Relaxed structures: Ti2CN

In Ti2CN, one N atom in 7 was replaced by O, P or S. All runs used one cell of 28 atoms, in which the atoms and the lattice relaxed.

O substituting for N in Ti2CN (R-3m), 1 in 7, relaxed in PBEsol (VASP):
{"group": "R-3", "cell": {"a": 7.947, "c": 14.782}, "sites": [["C", "3b", 0, 0, 0.5], ["C", "18f", 0.0476, 0.8098, 0.1664], ["N", "18f", 0.0483, 0.8088, 0.6665], ["O", "3a", 0, 0, 0], ["Ti", "6c", 0, 0, 0.2499], ["Ti", "18f", 0.0461, 0.8084, 0.4168], ["Ti", "18f", 0.047, 0.8039, 0.9139]]}

P substituting for N in Ti2CN (R-3m), 1 in 7, relaxed in PBEsol (VASP):
{"group": "R-3", "cell": {"a": 8.055, "c": 14.935}, "sites": [["C", "3b", 0, 0, 0.5], ["C", "18f", 0.0523, 0.2387, 0.1657], ["N", "18f", 0.0443, 0.2343, 0.6663], ["P", "3a", 0, 0, 0], ["Ti", "6c", 0, 0, 0.2505], ["Ti", "18f", 0.0455, 0.2362, 0.417], ["Ti", "18f", 0.0496, 0.2552, 0.9121]]}

P substituting for N in Ti2CN (R-3m), 1 in 7, relaxed in r2SCAN (VASP):
{"group": "R-3", "cell": {"a": 8.121, "c": 15.071}, "sites": [["C", "3b", 0, 0, 0.5], ["C", "18f", 0.0522, 0.813, 0.1661], ["N", "18f", 0.044, 0.8103, 0.6663], ["P", "3a", 0, 0, 0], ["Ti", "6c", 0, 0, 0.2503], ["Ti", "18f", 0.0457, 0.8095, 0.4173], ["Ti", "18f", 0.0489, 0.7947, 0.9118]]}

S substituting for N in Ti2CN (R-3m), 1 in 7, relaxed in PBEsol (VASP):
{"group": "R-3", "cell": {"a": 8.043, "c": 14.952}, "sites": [["C", "3b", 0, 0, 0.5], ["C", "18f", 0.0522, 0.2382, 0.1655], ["N", "18f", 0.0452, 0.2356, 0.6662], ["S", "3a", 0, 0, 0], ["Ti", "6c", 0, 0, 0.2503], ["Ti", "18f", 0.0447, 0.2361, 0.4168], ["Ti", "18f", 0.0489, 0.2556, 0.9111]]}
